Monoclinic WMo3TeS7 from first principles

This crystal was derived from WMo3Te8 (Pm; itself made from MoTe2 by substitution) by replacing 87.5% of the Te by S in an ordered pattern.

How was it computed?
We optimised the atoms and lattice with plane-wave PBE+D3(BJ) in VASP, keeping the symmetry.

Computing times, on virtual CPUs of a shared server
Method | k-points | One run
PBE+D3(BJ) (VASP) | 5×9×2 | 2.9 min on 2 CPUs
One run is the wall time to compute the 12-atom cell from scratch, at fixed geometry with those k-points, plus any analysis of its bands, orbitals and charges, which differs between methods.

The density of states is a broadened average over interpolated bands, and can be 20% or more from the value at the Fermi level itself. The formation energy's elemental references include the S8 molecule.

Where are the atoms?
Monoclinic, Pm (No. 6), with a = 5.793 Å, b = 3.193 Å, c = 12.122 Å, β = 97.7°
Mo 1b (0.779, 1/2, 0.0024), 1a (0.707, 0, 0.4771), 1b (0.330, 1/2, 0.4911)
S 1b (0.368, 1/2, 0.8983), 1a (0.586, 0, 0.1151), 1a (0.856, 0, 0.8663), 1b (0.101, 1/2, 0.1504), 1a (0.477, 0, 0.6270), 1b (0.563, 1/2, 0.3408), 1a (0.066, 0, 0.3848)
Te 1b (0.988, 1/2, 0.6331)
W 1a (0.179, 0, 0.0136)

What is known of its stability?
Its PBE+D3(BJ) energy of mixing from WMo3Te8 and WMo3S8 in the Pm structure is −15 meV/atom.

What does the calculation predict?
Method | Formation energy (eV/atom) | Volume per atom (Å³) | Density of states within 0.4 eV of E_F (states/eV per atom)
PBE+D3(BJ) | −0.747 | 18.52 | 0.32

It has no band gap in PBE+D3(BJ), and the states at the Fermi level are mainly Mo d and S p.